Relaxed structures: TiPdGe

In TiPdGe, every Ti atom was replaced by Co or Nb. Each began in the structure of TiPdGe, and the atoms and the lattice relaxed within its symmetry.

TiPdGe (P4/nmm), unstable to distortion according to a learned potential, relaxed in PBEsol (GPAW):
{"group": "P4/nmm", "origin": 2, "cell": {"a": 3.74, "c": 6.661}, "sites": [["Ge", "2c", 0.25, 0.25, 0.7016], ["Pd", "2c", 0.25, 0.25, 0.3227], ["Ti", "2a", 0.25, 0.75, 0]]}

TiPdGe (P4/nmm), unstable to distortion according to a learned potential, relaxed in AM05 (VASP):
{"group": "P4/nmm", "origin": 2, "cell": {"a": 3.732, "c": 6.658}, "sites": [["Ge", "2c", 0.25, 0.25, 0.7024], ["Pd", "2c", 0.25, 0.25, 0.3235], ["Ti", "2a", 0.25, 0.75, 0]]}

CoPdGe (P4/nmm), spin-polarized, relaxed in PBEsol (GPAW):
{"group": "P4/nmm", "origin": 2, "cell": {"a": 3.571, "c": 6.25}, "sites": [["Co", "2a", 0.25, 0.75, 0], ["Ge", "2c", 0.25, 0.25, 0.7584], ["Pd", "2c", 0.25, 0.25, 0.3645]]}

CoPdGe (P4/nmm), spin-polarized, relaxed in AM05 (VASP):
{"group": "P4/nmm", "origin": 2, "cell": {"a": 3.559, "c": 6.231}, "sites": [["Co", "2a", 0.25, 0.75, 0], ["Ge", "2c", 0.25, 0.25, 0.7595], ["Pd", "2c", 0.25, 0.25, 0.3644]]}

NbPdGe (P4/nmm), unstable to distortion according to a learned potential, relaxed in PBEsol (GPAW):
{"group": "P4/nmm", "origin": 2, "cell": {"a": 3.806, "c": 6.765}, "sites": [["Ge", "2c", 0.25, 0.25, 0.69], ["Nb", "2a", 0.25, 0.75, 0], ["Pd", "2c", 0.25, 0.25, 0.3162]]}

NbPdGe (P4/nmm), unstable to distortion according to a learned potential, relaxed in AM05 (VASP):
{"group": "P4/nmm", "origin": 2, "cell": {"a": 3.799, "c": 6.759}, "sites": [["Ge", "2c", 0.25, 0.25, 0.6904], ["Nb", "2a", 0.25, 0.75, 0], ["Pd", "2c", 0.25, 0.25, 0.3167]]}

CoPdGe (P4/nmm), held on the lattice of TiPdGe, spin-polarized, relaxed in PBEsol (GPAW):
{"group": "P4/nmm", "origin": 2, "cell": {"a": 3.74, "c": 6.661}, "sites": [["Co", "2a", 0.25, 0.75, 0], ["Ge", "2c", 0.25, 0.25, 0.7618], ["Pd", "2c", 0.25, 0.25, 0.3674]]}

CoPdGe (P4/nmm), held on the lattice of TiPdGe, spin-polarized, relaxed in AM05 (VASP):
{"group": "P4/nmm", "origin": 2, "cell": {"a": 3.732, "c": 6.658}, "sites": [["Co", "2a", 0.25, 0.75, 0], ["Ge", "2c", 0.25, 0.25, 0.7631], ["Pd", "2c", 0.25, 0.25, 0.3664]]}
